Relaxed structures: InAl2P2Sb

The amount of Se in InAl2P2Sb was varied, by putting it in place of one P atom (next to 2 Al and 2 In) in cells of 36, 24 and 12 atoms. In each cell the atoms and the lattice relaxed.

Se substituting for P (next to 2 Al and 2 In) in InAl2P2Sb (Cm), 8.33% Se, relaxed in r2SCAN:
36
Lattice="-4.3314 -6.2368 -5.32 4.3314 -6.2368 5.32 -4.9212 0 10.6164" pbc="T T T"
P -3.007 -6.237 -3.222
In -3.511 -8.317 -1.808
In -3.511 -4.157 -1.808
Al -0.097 -8.308 0.185
Al -0.097 -4.166 0.185
P -2.452 -8.319 0.537
P -2.452 -4.155 0.537
Al -3.034 -6.237 1.585
P 1.32 -8.314 2.093
Se -5.48 -6.237 2.088
P 1.32 -4.16 2.093
In 0.814 -6.237 3.521
Sb -1.951 -10.377 3.975
Sb -1.96 -6.237 4.001
Sb -1.951 -2.097 3.975
Al -2.561 -8.319 5.486
Al 4.231 -6.237 5.525
Al -2.561 -4.154 5.486
P -4.905 -8.317 5.882
P 1.879 -6.237 5.866
P -4.905 -4.157 5.882
Al 1.201 -8.314 6.914
Al -5.613 -6.237 6.925
Al 1.201 -4.16 6.914
P -1.125 -8.3 7.38
P -1.125 -4.174 7.38
In -1.659 -6.237 8.817
In -1.706 -10.227 8.923
In -1.706 -2.246 8.923
Sb -4.457 -10.402 9.307
Sb -4.422 -6.237 9.298
Sb -4.457 -2.072 9.307
Al 1.716 -6.237 10.696
P -0.595 -6.237 11.172
Al -1.284 -8.311 12.234
Al -1.284 -4.163 12.234

Se substituting for P (next to 2 Al and 2 In) in InAl2P2Sb (Cm), 8.33% Se, relaxed in PBEsol:
36
Lattice="-4.3177 -6.2215 -5.2971 4.3177 -6.2215 5.2971 -4.9009 0 10.567" pbc="T T T"
P -2.999 -6.222 -3.199
In -3.493 -8.297 -1.802
In -3.493 -4.146 -1.802
Al -0.099 -8.286 0.186
Al -0.099 -4.157 0.186
P -2.449 -8.3 0.532
P -2.449 -4.143 0.532
Al -3.023 -6.222 1.575
P 1.314 -8.293 2.091
Se -5.464 -6.222 2.092
P 1.314 -4.15 2.091
In 0.818 -6.222 3.504
Sb -1.936 -10.349 3.954
Sb -1.945 -6.222 3.982
Sb -1.936 -2.094 3.954
Al -2.551 -8.299 5.462
Al 4.217 -6.222 5.504
Al -2.551 -4.144 5.462
P 1.869 -6.222 5.837
P -4.891 -8.295 5.853
P -4.891 -4.148 5.853
Al 1.198 -8.292 6.878
Al -5.592 -6.222 6.886
Al 1.198 -4.151 6.878
P -1.12 -8.277 7.353
P -1.12 -4.166 7.353
In -1.644 -6.222 8.779
In -1.697 -10.203 8.88
In -1.697 -2.24 8.88
Sb -4.44 -10.376 9.261
Sb -4.399 -6.222 9.252
Sb -4.44 -2.067 9.261
Al 1.716 -6.222 10.65
P -0.593 -6.222 11.121
Al -1.277 -8.291 12.17
Al -1.277 -4.152 12.17

Se substituting for P (next to 2 Al and 2 In) in InAl2P2Sb (Cm), 12.5% Se, relaxed in r2SCAN:
24
Lattice="2.4532 4.2089 -5.2897 -2.4532 4.2089 5.2897 11.1137 4.2089 5.3243" pbc="T T T"
P 3.791 4.209 -3.225
In 3.237 6.16 -1.7
Al 6.702 6.307 0.201
Al 13.443 8.418 0.216
P 4.351 6.311 0.594
P 11.103 8.418 0.582
Al 3.766 4.209 1.608
Al 10.419 6.314 1.601
Al 3.674 8.418 1.622
Se 1.315 4.209 2.081
P 8.107 6.311 2.115
In 7.598 4.209 3.51
In 7.588 8.418 3.497
In 0.784 6.467 3.589
Sb 4.827 4.209 4.032
Sb 11.587 6.292 4.001
Sb 4.822 8.418 4.011
Sb 11.587 10.544 4.001
Al 10.944 8.418 5.384
Al 4.249 6.32 5.491
P 1.898 6.316 5.884
P 8.634 8.418 5.862
Al 7.965 6.313 6.891
P 5.654 6.316 7.405

Se substituting for P (next to 2 Al and 2 In) in InAl2P2Sb (Cm), 12.5% Se, relaxed in PBEsol:
24
Lattice="2.4408 4.2035 -5.2597 -2.4408 4.2035 5.2597 11.0716 4.2035 5.3006" pbc="T T T"
P 3.777 4.203 -3.205
In 3.227 6.15 -1.692
Al 6.675 6.297 0.205
Al 13.387 8.407 0.221
P 4.329 6.304 0.592
P 11.051 8.407 0.583
Al 3.749 4.203 1.596
Al 10.377 6.307 1.588
Al 3.665 8.407 1.607
Se 1.305 4.203 2.089
P 8.073 6.303 2.117
In 7.574 4.203 3.492
In 7.567 8.407 3.482
In 0.786 6.461 3.568
Sb 4.813 4.203 4.013
Sb 11.543 6.283 3.981
Sb 4.81 8.407 3.99
Sb 11.543 10.531 3.981
Al 10.905 8.407 5.363
Al 4.234 6.313 5.465
P 8.596 8.407 5.835
P 1.888 6.306 5.852
Al 7.936 6.304 6.848
P 5.633 6.308 7.377

Se substituting for P (next to 2 Al and 2 In) in InAl2P2Sb (Cm), 12.5% Se, relaxed in HSE06:
24
Lattice="2.4522 4.1649 -5.3256 -2.4522 4.1649 5.3256 11.0896 4.1649 5.3514" pbc="T T T"
P 3.782 4.165 -3.255
In 3.229 6.097 -1.695
Al 6.693 6.239 0.205
Al 13.423 8.33 0.211
P 4.345 6.251 0.592
P 11.081 8.33 0.563
Al 3.759 4.165 1.627
Al 10.397 6.249 1.611
Al 3.663 8.33 1.644
Se 1.307 4.165 2.079
P 8.088 6.245 2.121
In 7.58 4.165 3.529
In 7.579 8.33 3.52
In 0.777 6.398 3.631
Sb 4.814 4.165 4.045
Sb 11.56 6.222 4.007
Sb 4.817 8.33 4.027
Sb 11.56 10.438 4.007
Al 10.924 8.33 5.406
Al 4.241 6.255 5.53
P 1.893 6.244 5.918
P 8.618 8.33 5.885
Al 7.945 6.245 6.937
P 5.636 6.249 7.447

Se substituting for P (next to 2 Al and 2 In) in InAl2P2Sb (Cm), 25% Se, relaxed in r2SCAN:
12
Lattice="6.7573 -2.1191 0.0154 4.3085 2.1076 5.4147 -2.4327 -4.1969 5.3835" pbc="T T T"
Al 6.614 -2.116 0.06
Se 1.304 -0.014 2.073
In 0.801 -2.241 3.66
Sb 4.784 -4.174 4.06
Sb 4.759 -0.025 4.071
Al 4.222 -2.102 5.613
P 1.881 -2.093 5.998
P 8.625 -0.001 6.018
Al 1.313 -4.205 7.002
Al 7.965 -2.102 7.055
P 5.638 -2.096 7.522
In 5.113 -4.09 9.054

Se substituting for P (next to 2 Al and 2 In) in InAl2P2Sb (Cm), 25% Se, relaxed in PBEsol:
12
Lattice="6.7382 -2.1131 0.0219 4.3005 2.098 5.383 -2.4236 -4.1945 5.3549" pbc="T T T"
Al 6.599 -2.109 0.066
Se 1.298 -0.014 2.082
In 0.802 -2.236 3.641
Sb 4.775 -4.166 4.038
Sb 4.756 -0.036 4.048
Al 4.211 -2.104 5.59
P 1.873 -2.093 5.963
P 8.601 -0.01 5.981
Al 1.311 -4.204 6.959
Al 7.947 -2.104 7.012
P 5.628 -2.101 7.492
In 5.106 -4.087 9.007

Se substituting for P (next to 2 Al and 2 In) in InAl2P2Sb (Cm), 25% Se, relaxed in HSE06:
12
Lattice="6.7591 -2.1144 0.0107 4.3077 2.1085 5.4008 -2.4363 -4.1849 5.3675" pbc="T T T"
Al 6.618 -2.11 0.061
Se 1.309 -0.01 2.078
In 0.79 -2.241 3.648
Sb 4.782 -4.162 4.042
Sb 4.763 -0.017 4.061
Al 4.219 -2.095 5.594
P 1.878 -2.08 5.97
P 8.626 0.006 5.993
Al 1.314 -4.19 6.979
Al 7.962 -2.093 7.028
P 5.638 -2.089 7.501
In 5.105 -4.073 9.028
